Relaxed structures: HfZrSe4

A uniaxial stress strained a sheet of HfZrSe4 along a shortest lattice vector. Positive strain is tensile. The atoms and the rest of the lattice relaxed, so that the only stress is the imposed one.

A sheet of HfZrSe4, -3% uniaxial strain along a shortest lattice vector, relaxed in PBEsol (GPAW):
6
Lattice="0 -6.4769 0 3.6211 0 0 0 0 16.0785" pbc="T T F"
Se 1.811 -5.365 6.442
Se 0 -2.154 6.445
Hf 1.811 -3.238 8.039
Zr 0 0 8.039
Se 0 -4.323 9.633
Se 1.811 -1.112 9.637

A sheet of HfZrSe4, -1.5% uniaxial strain along a shortest lattice vector, relaxed in PBEsol (GPAW):
6
Lattice="0 -6.4605 0 3.6771 0 0 0 0 16.0785" pbc="T T F"
Se 1.839 -5.363 6.453
Se 0 -2.159 6.456
Hf 1.839 -3.23 8.039
Zr 0 0 8.039
Se 0 -4.302 9.623
Se 1.839 -1.098 9.626

A sheet of HfZrSe4, +1.5% uniaxial strain along a shortest lattice vector, relaxed in PBEsol (GPAW):
6
Lattice="0 -6.4222 0 3.7891 0 0 0 0 16.0785" pbc="T T F"
Se 1.895 -5.351 6.473
Se 0 -2.165 6.476
Hf 1.895 -3.211 8.039
Zr 0 0 8.039
Se 0 -4.257 9.603
Se 1.895 -1.071 9.606

A sheet of HfZrSe4, +3% uniaxial strain along a shortest lattice vector, relaxed in PBEsol (GPAW):
6
Lattice="0 -6.4024 0 3.8451 0 0 0 0 16.0785" pbc="T T F"
Se 1.923 -5.344 6.482
Se 0 -2.168 6.486
Hf 1.923 -3.201 8.039
Zr 0 0 8.039
Se 0 -4.235 9.593
Se 1.923 -1.059 9.596

A sheet of HfZrSe4, +3% uniaxial strain along a shortest lattice vector, other dimensions held, relaxed in PBEsol (GPAW):
6
Lattice="0 -6.4415 0 3.8451 0 0 0 0 16.0785" pbc="T T F"
Se 1.923 -5.373 6.488
Se 0 -2.178 6.491
Hf 1.923 -3.221 8.039
Zr 0 0 8.039
Se 0 -4.264 9.588
Se 1.923 -1.069 9.591
